Crystal record: Nb3S2Te4 (P3m1)

The starting structure is a calculated one from the Alexandria database (agm003336928).

We optimised the atoms and lattice with plane-wave rev-vdW-DF2 in VASP, keeping the symmetry. We then ran the hybrid HSE06 (VASP) and r2SCAN+SOC (VASP) on the result. For comparison we relaxed it with r2SCAN+rVV10 (VASP).

Computing times, on virtual CPUs of a shared Intel Xeon server
Method | k-points | One run
rev-vdW-DF2 (VASP) | 10×10×2 | not given
r2SCAN+SOC (VASP) | 10×10×2 | not given
r2SCAN+rVV10 (VASP) | 10×10×2 | not given
HSE06 (VASP) | 10×10×2 | not given
PBEsol+DMFT (w2dynamics) | 12×12×2 | 22 min on 8 CPUs
One run is the wall time to compute the 9-atom cell from scratch, at fixed geometry with those k-points, plus any analysis of its bands, orbitals and charges, which differs between methods. HSE06 (VASP) takes its exact exchange from every second k-point along each axis. DMFT's k-points and times are for primitive cells, which can have fewer atoms, and one run covers its bands and all the iterations of its loop.

A machine-learned potential finds that this structure, once disturbed, distorts and gains at least 18 meV per atom. The formation energy's elemental references include the S8 molecule. HSE06 tends to make a metal's bands too wide and its moments too large, so a GGA is often nearer to measurement. The density of states is a broadened average over interpolated bands, and can be 20% or more from the value at the Fermi level itself.

The crystal is trigonal (P3m1). Its primitive cell in fractional coordinates:
a, b, c = 3.519, 3.519, 20.505 Å; α, β, γ = 90°, 90°, 120°
S 0.3333 0.6667 0.2702
S 0.3333 0.6667 0.4165
Nb 0 0 0.0037
Nb 0 0 0.3425
Nb 0.3333 0.6667 0.6582
Te 0 0 0.5649
Te 0 0 0.7515
Te 0.3333 0.6667 0.0969
Te 0.3333 0.6667 0.9104

Method | Formation energy (eV/atom) | Volume per atom (Å³) | Density of states at E_F (states/eV per atom)
rev-vdW-DF2 | −0.640 | 24.43 | 1.17
HSE06 | n/a | n/a | 0.68
r2SCAN+SOC | n/a | n/a | 1.07
r2SCAN+rVV10 | −0.710 | 25.10 | 1.04

It has no band gap in rev-vdW-DF2, and the states at the Fermi level are mainly Nb d and Te p. It has none in HSE06 either. Dynamical mean-field theory (PBEsol+DMFT in w2dynamics; U = 3 eV and J = 0.48 eV on Nb d; a static U of 3 eV on S p and 2 eV on Te p) describes the paramagnet at 600 K. Such results depend on U and J, and some true Mott insulators stay metals. The paramagnet is a Fermi liquid. It has a mass enhancement of 1.1 and no large unscreened d moment.